RuCu2Al2 (P3m1)

RuCu2Al2 was built from PtCu2Al2 (P3m1; itself made from Cu2Al3 by substitution) by replacing Pt by Ru.

r2SCAN: meta-GGA DFT (our DFT code), gave the structure
HSE06: hybrid DFT (our DFT code), relaxed for itself
PBEsol: plane-wave DFT (our DFT code), relaxed for itself

Computing times, on virtual CPUs of a shared AMD EPYC server
Method | k-points | One run
r2SCAN (our DFT code) | 11×11×8 | 65 s on 1 CPU
r2SCAN (VASP) | 11×11×8 | not given
PBEsol (our DFT code) | 11×11×8 | 42 s on 1 CPU
MS2 (VASP) | 11×11×8 | not given
TASK (VASP) | 11×11×8 | not given
HSE06 (our DFT code) | 9×9×7 | 63 s on 4 CPUs
One run is the wall time to compute the 5-atom cell from scratch, at fixed geometry with those k-points, plus any analysis of its bands, orbitals and charges, which differs between methods.

A machine-learned potential finds that this structure, once disturbed, distorts and gains at least 21 meV per atom. HSE06 tends to make a metal's bands too wide and its moments too large, so a GGA is often nearer to measurement. The density of states is a broadened average over interpolated bands, and can be 20% or more from the value at the Fermi level itself.

Property | Method and value
Formation energy (eV/atom) | r2SCAN gives −0.189, HSE06 gives −0.214, PBEsol gives −0.157
Volume per atom (Å³) | r2SCAN gives 14.35, HSE06 gives 14.55, PBEsol gives 14.21
Bulk modulus (GPa) | PBEsol gives 138
Density of states at E_F (states/eV per atom) | r2SCAN gives 0.44, HSE06 gives 0.36, PBEsol gives 0.45
Shear modulus (GPa) | PBEsol gives 48
Debye temperature from elasticity (K) | PBEsol gives 371

It has no band gap in r2SCAN. It has none in HSE06 either.

At 0 K, PBEsol finds no imaginary vibration at the zone centre, though the machine-learned potential PET-MAD-S 1.6 finds it unstable, with imaginary vibration in a supercell of 40 atoms (down to 96i cm⁻¹).

data_RuCu2Al2
_symmetry_space_group_name_H-M 'P3m1'
_symmetry_Int_Tables_number 156
_cell_length_a 3.999
_cell_length_b 3.999
_cell_length_c 5.181
_cell_angle_alpha 90
_cell_angle_beta 90
_cell_angle_gamma 120
loop_
_atom_site_label
_atom_site_fract_x
_atom_site_fract_y
_atom_site_fract_z
Al1 0.6667 0.3333 0.8264
Al2 0 0 0.4241
Cu1 0 0 0.9392
Cu2 0.3333 0.6667 0.159
Ru1 0.3333 0.6667 0.6512